Relaxed structures: K2PdH4

One point defect at a time was put into K2PdH4: H vacancy (2-fold site); K vacancy; Pd vacancy. The perfect cell has 35 atoms. Its lattice was held, and the atoms relaxed.

K2PdH4 (I4/mmm), relaxed in PBEsol (VASP):
{"group": "I4/mmm", "cell": {"a": 3.763, "c": 17.972}, "sites": [["H", "4c", 0, 0.5, 0], ["H", "4e", 0, 0, 0.093], ["K", "4e", 0, 0, 0.3872], ["Pd", "2a", 0, 0, 0]]}

A neutral H vacancy (2-fold site) in K2PdH4 (I4/mmm), 35-atom cell, relaxed in PBEsol (VASP):
{"group": "C2/m", "cell": {"a": 11.899, "b": 17.972, "c": 8.414, "beta": 135.0}, "sites": [["H", "2b", 0, 0.5, 0], ["H", "4h", 0, 0.0935, 0.5], ["H", "4i", 0.0852, 0.5, 0.3742], ["H", "4i", 0.1094, 0, 0.3991], ["H", "4i", 0.2033, 0.5, 0.7953], ["H", "4i", 0.2068, 0, 0.8074], ["H", "8j", 0.0999, 0.4071, 0.903], ["H", "8j", 0.2025, 0.0929, 0.3043], ["K", "4h", 0, 0.3877, 0.5], ["K", "8j", 0.098, 0.1097, 0.9], ["K", "8j", 0.2011, 0.3869, 0.3005], ["Pd", "2c", 0, 0, 0.5], ["Pd", "4i", 0.1017, 0.5, 0.9048], ["Pd", "4i", 0.2119, 0, 0.317]]}

A neutral K vacancy in K2PdH4 (I4/mmm), 35-atom cell, relaxed in PBEsol (VASP):
{"group": "I4", "cell": {"a": 8.414, "c": 17.972}, "sites": [["H", "2a", 0, 0, 0.1064], ["H", "2a", 0, 0, 0.2932], ["H", "4b", 0, 0.5, 0.2002], ["H", "8c", 0.0954, 0.799, 0.6994], ["H", "8c", 0.0991, 0.3054, 0.609], ["H", "8c", 0.0991, 0.3003, 0.7943], ["H", "8c", 0.1006, 0.7931, 0.1993], ["K", "2a", 0, 0, 0.8073], ["K", "8c", 0.1011, 0.2993, 0.3104], ["K", "8c", 0.1136, 0.3034, 0.0878], ["Pd", "2a", 0, 0, 0.1994], ["Pd", "8c", 0.0992, 0.3012, 0.7008]]}

A neutral Pd vacancy in K2PdH4 (I4/mmm), 35-atom cell, relaxed in PBEsol (VASP):
{"group": "I4/m", "cell": {"a": 8.414, "c": 17.972}, "sites": [["H", "4c", 0, 0.5, 0], ["H", "4e", 0, 0, 0.1826], ["H", "8h", 0.0923, 0.7969, 0.5], ["H", "8h", 0.1134, 0.7703, 0], ["H", "16i", 0.0884, 0.3012, 0.4071], ["K", "4e", 0, 0, 0.3795], ["K", "16i", 0.0948, 0.2823, 0.1088], ["Pd", "8h", 0.0901, 0.2991, 0.5]]}
